Computed properties of In2GaP2Sb (I-4m2)

This crystal was built from In2GaP2As (I-4m2; itself made from InP by substitution) by replacing As by Sb.

How was it computed?
PBEsol: plane-wave DFT (VASP), gave the structure
PET-OMAD-S: machine-learned potential, relaxed for itself
r2SCAN: meta-GGA DFT (VASP), relaxed for itself

Computing times, on virtual CPUs of a shared server
Method | k-points | One run
PBEsol (VASP) | 6×6×6 | 70 s on 1 CPU
r2SCAN (VASP) | 6×6×6 | 2 min on 2 CPUs
PET-OMAD-S | n/a | under 1 s on 1 CPU
One run is the wall time to compute the 6-atom cell from scratch, at fixed geometry with those k-points, plus any analysis of its bands, orbitals and charges, which differs between methods.

The formation energy's elemental references include orthorhombic P. The thermal expansion is from quasi-harmonic theory to first order, for the perfect crystal. Against 85 measured crystals, PBEsol's mean coefficient was typically 8% off in insulators and 12% in metals, mostly too low, and one time in ten a quarter off or more. The phonons were computed in supercells, with k-meshes of their own. The learned potential's expansion is only a rough guide: typically 10% off PBEsol's, and at times a third or more.

Where are the atoms?
{"space_group": "I-4m2 (No. 119)", "abc_angstrom": [4.197, 4.197, 17.878], "angles": [90, 90, 90], "sites": [["P", "4f", 0.5, 0, 0.0689], ["Ga", "2b", 0, 0, 0.5], ["Sb", "2c", 0, 0.5, 0.25], ["In", "4e", 0, 0, 0.1507]]}

What does the calculation predict?
Method | Band gap (eV) | Formation energy (eV/atom) | Volume per atom (Å³) | Mean linear thermal expansion coefficient at 300 K (10⁻⁶/K)
PBEsol | 0.00 | −0.135 | 26.25 | 5.23
PET-OMAD-S | n/a | n/a | 26.21 | 3.72
r2SCAN | 0.40 | n/a | 26.59 | n/a

It has no band gap in PBEsol.

What is known of its stability?
At 0 K, PBEsol finds no imaginary vibration at the zone centre.